Relaxed structures: CsHgF3

Biaxial strain was applied to CsHgF3 in the (001) plane. Positive strain is tensile. The atoms and the rest of the lattice relaxed, so that the only stress is the imposed one.

CsHgF3 (Pm-3m), -1% biaxial strain in the (001) plane, relaxed in PBE (ABINIT):
{"group": "P4/mmm", "cell": {"a": 4.626, "c": 4.714}, "sites": [["Cs", "1d", 0.5, 0.5, 0.5], ["F", "1b", 0, 0, 0.5], ["F", "2f", 0, 0.5, 0], ["Hg", "1a", 0, 0, 0]]}

CsHgF3 (Pm-3m), +1% biaxial strain in the (001) plane, relaxed in PBE (ABINIT):
{"group": "P4/mmm", "cell": {"a": 4.72, "c": 4.634}, "sites": [["Cs", "1d", 0.5, 0.5, 0.5], ["F", "1b", 0, 0, 0.5], ["F", "2f", 0, 0.5, 0], ["Hg", "1a", 0, 0, 0]]}

CsHgF3 (Pm-3m), +2% biaxial strain in the (001) plane, relaxed in PBE (ABINIT):
{"group": "P4/mmm", "cell": {"a": 4.766, "c": 4.599}, "sites": [["Cs", "1d", 0.5, 0.5, 0.5], ["F", "1b", 0, 0, 0.5], ["F", "2f", 0, 0.5, 0], ["Hg", "1a", 0, 0, 0]]}

CsHgF3 (Pm-3m), +2% biaxial strain in the (001) plane, other dimensions held, relaxed in PBE (ABINIT):
{"group": "P4/mmm", "cell": {"a": 4.766, "c": 4.673}, "sites": [["Cs", "1d", 0.5, 0.5, 0.5], ["F", "1b", 0, 0, 0.5], ["F", "2f", 0, 0.5, 0], ["Hg", "1a", 0, 0, 0]]}
